Monoclinic Ag2In5 from first principles

The starting structure is that of In (I4/mmm), with 2/7 of the In replaced by Ag in one ordered arrangement.

We optimised the atoms and lattice with plane-wave PBEsol, keeping the symmetry. For comparison we relaxed it with the machine-learned potential PET-MAD-S 1.6 and r2SCAN.

Computing times, on virtual CPUs of a shared Intel Xeon (Granite Rapids) server
Method | k-points | One run
PBEsol | 10×10×6 | 2.2 min on 2 CPUs
r2SCAN | 10×10×6 | 90 s on 2 CPUs
PET-MAD-S 1.6 | n/a | under 1 s on 1 CPU
One run is the wall time to compute the 7-atom cell from scratch, at fixed geometry with those k-points, plus any analysis of its bands, orbitals and charges, which differs between methods.

The density of states is a broadened average over interpolated bands, and can be 20% or more from the value at the Fermi level itself.

Property | Method and value
Formation energy (eV/atom) | PBEsol gives 0.041, PET-MAD-S 1.6 gives 0.023, r2SCAN gives 0.043
Volume per atom (Å³) | PBEsol gives 22.18, PET-MAD-S 1.6 gives 22.55, r2SCAN gives 22.86
Bulk modulus (GPa) | PBEsol gives 55, PET-MAD-S 1.6 gives 51
Density of states at E_F (states/eV per atom) | PBEsol gives 0.39, r2SCAN gives 0.38
Shear modulus (GPa) | PBEsol gives 5, PET-MAD-S 1.6 gives 5
Debye temperature from elasticity (K) | PBEsol gives 93, PET-MAD-S 1.6 gives 91
Highest phonon at Γ (cm⁻¹) | PBEsol gives 127, PET-MAD-S 1.6 gives 133

It has no band gap in PBEsol, and the states at the Fermi level are mainly In p and In s.

At 0 K, PBEsol finds no imaginary vibration at the zone centre. In PBEsol it is unstable against its elements.

The crystal is monoclinic (C2/m). Its primitive cell in extended XYZ format, in Å:
7
Lattice="5.0367 -2.1718 0.0045 5.0367 2.1718 0.0045 -1.2531 0 7.0952" pbc="T T T"
Ag -0.12 0 4.959
Ag 8.941 0 2.146
In 6.811 0 6.082
In 5.866 0 3.054
In 5.037 0 0.004
In 2.955 0 4.05
In 2.01 0 1.022